Relaxed structures: Ta2Mo5

In Ta2Mo5, every Ta atom was replaced by Ti, Nb or W. Each began in the structure of Ta2Mo5, and the atoms and the lattice relaxed within its symmetry.

Ta2Mo5 (I4/mmm), relaxed in PBEsol (our DFT code):
{"group": "I4/mmm", "cell": {"a": 3.165, "c": 22.236}, "sites": [["Mo", "2a", 0, 0, 0], ["Mo", "4e", 0, 0, 0.2841], ["Mo", "4e", 0, 0, 0.4304], ["Ta", "4e", 0, 0, 0.142]]}

Ta2Mo5 (I4/mmm), relaxed in vdW-DF3-opt1 (Quantum ESPRESSO):
{"group": "I4/mmm", "cell": {"a": 3.174, "c": 22.304}, "sites": [["Mo", "2a", 0, 0, 0], ["Mo", "4e", 0, 0, 0.2841], ["Mo", "4e", 0, 0, 0.4303], ["Ta", "4e", 0, 0, 0.142]]}

Ta2Mo5 (I4/mmm), relaxed in LDA (VASP):
{"group": "I4/mmm", "cell": {"a": 3.148, "c": 22.116}, "sites": [["Mo", "2a", 0, 0, 0], ["Mo", "4e", 0, 0, 0.2841], ["Mo", "4e", 0, 0, 0.4303], ["Ta", "4e", 0, 0, 0.142]]}

Ta2Mo5 (I4/mmm), relaxed in r2SCAN+SOC (our DFT code):
{"group": "I4/mmm", "cell": {"a": 3.185, "c": 22.388}, "sites": [["Mo", "2a", 0, 0, 0], ["Mo", "4e", 0, 0, 0.2839], ["Mo", "4e", 0, 0, 0.4305], ["Ta", "4e", 0, 0, 0.142]]}

Ta2Mo5 (I4/mmm), relaxed in HSE06 (our DFT code):
{"group": "I4/mmm", "cell": {"a": 3.171, "c": 22.334}, "sites": [["Mo", "2a", 0, 0, 0], ["Mo", "4e", 0, 0, 0.2836], ["Mo", "4e", 0, 0, 0.4309], ["Ta", "4e", 0, 0, 0.1418]]}

Ta2Mo5 (I4/mmm), relaxed in HSE12s (our DFT code):
{"group": "I4/mmm", "cell": {"a": 3.166, "c": 22.319}, "sites": [["Mo", "2a", 0, 0, 0], ["Mo", "4e", 0, 0, 0.2835], ["Mo", "4e", 0, 0, 0.431], ["Ta", "4e", 0, 0, 0.1418]]}

Ti2Mo5 (I4/mmm), relaxed in PBEsol (our DFT code):
{"group": "I4/mmm", "cell": {"a": 3.117, "c": 21.994}, "sites": [["Mo", "2a", 0, 0, 0], ["Mo", "4e", 0, 0, 0.2836], ["Mo", "4e", 0, 0, 0.4296], ["Ti", "4e", 0, 0, 0.1424]]}

Ti2Mo5 (I4/mmm), relaxed in r2SCAN+SOC (our DFT code):
{"group": "I4/mmm", "cell": {"a": 3.139, "c": 22.212}, "sites": [["Mo", "2a", 0, 0, 0], ["Mo", "4e", 0, 0, 0.2832], ["Mo", "4e", 0, 0, 0.4301], ["Ti", "4e", 0, 0, 0.1424]]}

Ti2Mo5 (I4/mmm), relaxed in HSE06 (our DFT code):
{"group": "I4/mmm", "cell": {"a": 3.122, "c": 22.195}, "sites": [["Mo", "2a", 0, 0, 0], ["Mo", "4e", 0, 0, 0.2827], ["Mo", "4e", 0, 0, 0.4305], ["Ti", "4e", 0, 0, 0.1421]]}

Ti2Mo5 (I4/mmm), relaxed in HSE12s (our DFT code):
{"group": "I4/mmm", "cell": {"a": 3.118, "c": 22.191}, "sites": [["Mo", "2a", 0, 0, 0], ["Mo", "4e", 0, 0, 0.2825], ["Mo", "4e", 0, 0, 0.4308], ["Ti", "4e", 0, 0, 0.1421]]}

Nb2Mo5 (I4/mmm), relaxed in PBEsol (our DFT code):
{"group": "I4/mmm", "cell": {"a": 3.163, "c": 22.234}, "sites": [["Mo", "2a", 0, 0, 0], ["Mo", "4e", 0, 0, 0.2842], ["Mo", "4e", 0, 0, 0.4302], ["Nb", "4e", 0, 0, 0.142]]}

Nb2Mo5 (I4/mmm), relaxed in r2SCAN+SOC (our DFT code):
{"group": "I4/mmm", "cell": {"a": 3.186, "c": 22.404}, "sites": [["Mo", "2a", 0, 0, 0], ["Mo", "4e", 0, 0, 0.284], ["Mo", "4e", 0, 0, 0.4304], ["Nb", "4e", 0, 0, 0.142]]}

Nb2Mo5 (I4/mmm), relaxed in HSE06 (our DFT code):
{"group": "I4/mmm", "cell": {"a": 3.169, "c": 22.305}, "sites": [["Mo", "2a", 0, 0, 0], ["Mo", "4e", 0, 0, 0.2838], ["Mo", "4e", 0, 0, 0.4306], ["Nb", "4e", 0, 0, 0.1419]]}

Nb2Mo5 (I4/mmm), relaxed in HSE12s (our DFT code):
{"group": "I4/mmm", "cell": {"a": 3.165, "c": 22.285}, "sites": [["Mo", "2a", 0, 0, 0], ["Mo", "4e", 0, 0, 0.2837], ["Mo", "4e", 0, 0, 0.4307], ["Nb", "4e", 0, 0, 0.1419]]}

W2Mo5 (I4/mmm), relaxed in PBEsol (our DFT code):
{"group": "I4/mmm", "cell": {"a": 3.135, "c": 21.971}, "sites": [["Mo", "2a", 0, 0, 0], ["Mo", "4e", 0, 0, 0.2857], ["Mo", "4e", 0, 0, 0.4287], ["W", "4e", 0, 0, 0.1427]]}

W2Mo5 (I4/mmm), relaxed in vdW-DF3-opt1 (Quantum ESPRESSO):
{"group": "I4/mmm", "cell": {"a": 3.145, "c": 22.041}, "sites": [["Mo", "2a", 0, 0, 0], ["Mo", "4e", 0, 0, 0.2857], ["Mo", "4e", 0, 0, 0.4287], ["W", "4e", 0, 0, 0.1428]]}

W2Mo5 (I4/mmm), relaxed in LDA (VASP):
{"group": "I4/mmm", "cell": {"a": 3.118, "c": 21.861}, "sites": [["Mo", "2a", 0, 0, 0], ["Mo", "4e", 0, 0, 0.2857], ["Mo", "4e", 0, 0, 0.4287], ["W", "4e", 0, 0, 0.1428]]}

W2Mo5 (I4/mmm), relaxed in r2SCAN+SOC (our DFT code):
{"group": "I4/mmm", "cell": {"a": 3.155, "c": 22.098}, "sites": [["Mo", "2a", 0, 0, 0], ["Mo", "4e", 0, 0, 0.2856], ["Mo", "4e", 0, 0, 0.4287], ["W", "4e", 0, 0, 0.1428]]}

W2Mo5 (I4/mmm), relaxed in HSE06 (our DFT code):
{"group": "I4/mmm", "cell": {"a": 3.145, "c": 21.974}, "sites": [["Mo", "2a", 0, 0, 0], ["Mo", "4e", 0, 0, 0.2854], ["Mo", "4e", 0, 0, 0.4289], ["W", "4e", 0, 0, 0.1427]]}

W2Mo5 (I4/mmm), relaxed in HSE12s (our DFT code):
{"group": "I4/mmm", "cell": {"a": 3.14, "c": 21.941}, "sites": [["Mo", "2a", 0, 0, 0], ["Mo", "4e", 0, 0, 0.2853], ["Mo", "4e", 0, 0, 0.4289], ["W", "4e", 0, 0, 0.1427]]}
